Crystal record: Ag2Al2TeSe3 (Pm)

This crystal was modelled from AgAlTe2 (Pmn21) by replacing 75% of the Te by Se in an ordered pattern.

r2SCAN: meta-GGA DFT (our DFT code), gave the structure
HSE06: hybrid DFT (VASP), at the r2SCAN geometry
PBEsol: plane-wave DFT (our DFT code), relaxed for itself
PET-MAD-S 1.6: machine-learned potential, relaxed for itself

Computing times, on virtual CPUs of a shared AMD EPYC server
Method | k-points | One run
r2SCAN (our DFT code) | 9×5×6 | 2.8 min on 1 CPU
PBEsol (our DFT code) | 9×5×6 | 1.8 min on 1 CPU
r2SCAN+rVV10 (VASP) | 9×5×6 | not given
MS1 (VASP) | 9×5×6 | not given
HSE06 (VASP) | 8×6×6 | not given
HSEsol (VASP) | 5×3×4 | not given
PET-MAD-S 1.6 | n/a | under 1 s on 1 CPU
One run is the wall time to compute the 8-atom cell from scratch, at fixed geometry with those k-points, plus any analysis of its bands, orbitals and charges, which differs between methods. HSE06 (VASP) takes its exact exchange from every second k-point along each axis.

Spin-orbit coupling is left out of the properties listed below, though the crystal holds Te. The density of states is a broadened average over interpolated bands, and can be 20% or more from the value at the Fermi level itself.

The crystal is monoclinic, Pm (No. 6), with a = 6.015 Å, b = 4.191 Å, c = 8.438 Å, β = 90.8°. Its sites are Al 1a (0.067, 0, 0.373), 1b (0.537, 1/2, 0.638); Ag 1a (0.996, 0, 0.863), 1b (0.493, 1/2, 0.126); Se 1a (0.299, 0, 0.616), 1a (0.236, 0, 0.131), 1b (0.736, 1/2, 0.870); Te 1b (0.792, 1/2, 0.384).

Band gap (eV): r2SCAN gives 0.33, HSE06 gives 0.78, PBEsol gives 0.00
Volume per atom (Å³): r2SCAN gives 26.59, PBEsol gives 25.80, PET-MAD-S 1.6 gives 26.53
Bulk modulus (GPa): PBEsol gives 49, PET-MAD-S 1.6 gives 47
Density of states within 0.4 eV of E_F (states/eV per atom): PBEsol gives 0.05
Shear modulus (GPa): PBEsol gives 16, PET-MAD-S 1.6 gives 13
Debye temperature from elasticity (K): PBEsol gives 199, PET-MAD-S 1.6 gives 185

In r2SCAN the gap is indirect; the valence edge is mainly Se p and Ag d; the conduction edge is mainly Al s, Ag s, Al p and Se s.

At 0 K, r2SCAN finds no imaginary vibration at the zone centre. Its r2SCAN energy of mixing from AgAlTe2 and AgAlSe2 in the Pmn21 structure is +11 meV/atom.